Trigonal Pb3SnCd2Te6 from first principles

Pb3SnCd2Te6 was built from Pb3SnHg2Te6 (P3m1; itself made from PbTe by substitution) by replacing Hg by Cd.

How was it computed?
We optimised the atoms and lattice with plane-wave PBEsol in VASP, keeping the symmetry. For comparison we relaxed it with the machine-learned potential PET-OMat-S.

Computing times, on virtual CPUs of a shared Intel Xeon server
Method | k-points | One run
PBEsol (VASP) | 8×8×2 | not given
r2SCAN (GPAW) | 8×8×2 | 17 min on 8 CPUs
OFR2 (VASP) | 8×8×2 | not given
HSE06 (VASP) | 8×8×2 | not given
PET-OMat-S | n/a | under 1 s on 1 CPU
One run is the wall time to compute the 12-atom cell from scratch, at fixed geometry with those k-points, plus any analysis of its bands, orbitals and charges, which differs between methods. HSE06 (VASP) takes its exact exchange from every second k-point along each axis.

The density of states is a broadened average over interpolated bands, and can be 20% or more from the value at the Fermi level itself.

Where are the atoms?
data_Pb3SnCd2Te6
_symmetry_space_group_name_H-M 'P3m1'
_symmetry_Int_Tables_number 156
_cell_length_a 4.448
_cell_length_b 4.448
_cell_length_c 21.583
_cell_angle_alpha 90
_cell_angle_beta 90
_cell_angle_gamma 120
loop_
_atom_site_label
_atom_site_fract_x
_atom_site_fract_y
_atom_site_fract_z
Sn1 0.3333 0.6667 0.9207
Te1 0 0 0.0047
Te2 0.3333 0.6667 0.1543
Te3 0.6667 0.3333 0.3324
Te4 0 0 0.5103
Te5 0.3333 0.6667 0.6595
Te6 0.6667 0.3333 0.8379
Cd1 0.6667 0.3333 0.0805
Cd2 0.6667 0.3333 0.585
Pb1 0 0 0.2447
Pb2 0.3333 0.6667 0.4205
Pb3 0 0 0.7494

What does the calculation predict?
Property | PBEsol | PET-OMat-S
Formation energy (eV/atom) | −0.315 | −0.348
Volume per atom (Å³) | 30.82 | 32.76
Density of states within 0.4 eV of E_F (states/eV per atom) | 0.15 | n/a

It has no band gap in PBEsol.

What is known of its stability?
At 0 K, PET-OMat-S finds a vibration that is very soft or unstable.